Relaxed structures: TiZrCN

In TiZrCN, one Ti atom in 8 was replaced by Nb, Mo or Pb. All runs used one cell of 32 atoms, in which the atoms and the lattice relaxed.

Nb substituting for Ti in TiZrCN (P4/mmm), 1 in 8, relaxed in r2SCAN (VASP):
{"group": "I4/mmm", "cell": {"a": 9.079, "c": 8.883}, "sites": [["C", "4d", 0, 0.5, 0.25], ["C", "4e", 0, 0, 0.2531], ["C", "8f", 0.25, 0.25, 0.25], ["N", "8i", 0, 0.2529, 0], ["N", "8j", 0, 0.2517, 0.5], ["Nb", "2a", 0, 0, 0], ["Ti", "2b", 0, 0, 0.5], ["Ti", "4c", 0, 0.5, 0], ["Ti", "8h", 0.2486, 0.2486, 0], ["Zr", "16n", 0, 0.2502, 0.2514]]}

Nb substituting for Ti in TiZrCN (P4/mmm), 1 in 8, relaxed in PBEsol (VASP):
{"group": "I4/mmm", "cell": {"a": 8.999, "c": 8.828}, "sites": [["C", "4d", 0, 0.5, 0.25], ["C", "4e", 0, 0, 0.2528], ["C", "8f", 0.25, 0.25, 0.25], ["N", "8i", 0, 0.2525, 0], ["N", "8j", 0, 0.2513, 0.5], ["Nb", "2a", 0, 0, 0], ["Ti", "2b", 0, 0, 0.5], ["Ti", "4c", 0, 0.5, 0], ["Ti", "8h", 0.2491, 0.2491, 0], ["Zr", "16n", 0, 0.2502, 0.2512]]}

Mo substituting for Ti in TiZrCN (P4/mmm), 1 in 8, relaxed in r2SCAN (VASP):
{"group": "I4/mmm", "cell": {"a": 9.07, "c": 8.859}, "sites": [["C", "4d", 0, 0.5, 0.25], ["C", "4e", 0, 0, 0.2578], ["C", "8f", 0.25, 0.25, 0.25], ["Mo", "2a", 0, 0, 0], ["N", "8i", 0, 0.2564, 0], ["N", "8j", 0, 0.2541, 0.5], ["Ti", "2b", 0, 0, 0.5], ["Ti", "4c", 0, 0.5, 0], ["Ti", "8h", 0.2485, 0.2485, 0], ["Zr", "16n", 0, 0.249, 0.2495]]}

Mo substituting for Ti in TiZrCN (P4/mmm), 1 in 8, relaxed in PBEsol (VASP):
{"group": "I4/mmm", "cell": {"a": 8.989, "c": 8.804}, "sites": [["C", "4d", 0, 0.5, 0.25], ["C", "4e", 0, 0, 0.2557], ["C", "8f", 0.25, 0.25, 0.25], ["Mo", "2a", 0, 0, 0], ["N", "8i", 0, 0.2546, 0], ["N", "8j", 0, 0.2531, 0.5], ["Ti", "2b", 0, 0, 0.5], ["Ti", "4c", 0, 0.5, 0], ["Ti", "8h", 0.2488, 0.2488, 0], ["Zr", "16n", 0, 0.2493, 0.2496]]}

Pb substituting for Ti in TiZrCN (P4/mmm), 1 in 8, relaxed in r2SCAN (VASP):
{"group": "I4/mmm", "cell": {"a": 9.179, "c": 8.981}, "sites": [["C", "4d", 0, 0.5, 0.25], ["C", "4e", 0, 0, 0.272], ["C", "8f", 0.25, 0.25, 0.25], ["N", "8i", 0, 0.2748, 0], ["N", "8j", 0, 0.2511, 0.5], ["Pb", "2a", 0, 0, 0], ["Ti", "2b", 0, 0, 0.5], ["Ti", "4c", 0, 0.5, 0], ["Ti", "8h", 0.2388, 0.2388, 0.5], ["Zr", "16n", 0, 0.2521, 0.2481]]}

Pb substituting for Ti in TiZrCN (P4/mmm), 1 in 8, relaxed in PBEsol (VASP):
{"group": "I4/mmm", "cell": {"a": 9.099, "c": 8.912}, "sites": [["C", "4d", 0, 0.5, 0.25], ["C", "4e", 0, 0, 0.2709], ["C", "8f", 0.25, 0.25, 0.25], ["N", "8i", 0, 0.2733, 0], ["N", "8j", 0, 0.2503, 0.5], ["Pb", "2a", 0, 0, 0], ["Ti", "2b", 0, 0, 0.5], ["Ti", "4c", 0, 0.5, 0], ["Ti", "8h", 0.2395, 0.2395, 0.5], ["Zr", "16n", 0, 0.2523, 0.2485]]}
